Crystal record: HfTiGe2 (Pmma)

The starting structure is that of TiSi (Pmm2), with Si replaced by Ge and half of the Ti replaced by Hf in one ordered arrangement.

Method
PBEsol: plane-wave DFT (GPAW), gave the structure
PET-OMAD-S: machine-learned potential, relaxed for itself

Computing times, on virtual CPUs of a shared server
Method | k-points | One run
PBEsol (GPAW) | 11×5×9 | 2.6 min on 4 CPUs
PET-OMAD-S | n/a | under 1 s on 1 CPU
One run is the wall time to compute the 8-atom cell from scratch, at fixed geometry with those k-points, plus any analysis of its bands, orbitals and charges, which differs between methods.

The density of states is a broadened average over interpolated bands, and can be 20% or more from the value at the Fermi level itself.

Structure
The crystal is orthorhombic (Pmma). Its primitive cell in fractional coordinates:
a, b, c = 3.794, 7.578, 4.719 Å; α, β, γ = 90°, 90°, 90°
Ti 0.5 0.5 0.5307
Ti 0.5 0 0.5708
Ge 0 0.75 0.5508
Ge 0 0.25 0.5508
Ge 0.5 0.25 0.0508
Ge 0.5 0.75 0.0508
Hf 0 0.5 0.0303
Hf 0 0 0.0712

Properties
Method | Formation energy (eV/atom) | Volume per atom (Å³) | Bulk modulus (GPa) | Density of states at E_F (states/eV per atom)
PBEsol | −0.523 | 16.96 | n/a | 0.49
PET-OMAD-S | −0.527 | 16.98 | 122 | n/a

It has no band gap in PBEsol, and the states at the Fermi level are mainly Ti d and Hf d.

Stability
At 0 K, PET-OMAD-S finds no imaginary vibration in a supercell of 32 atoms.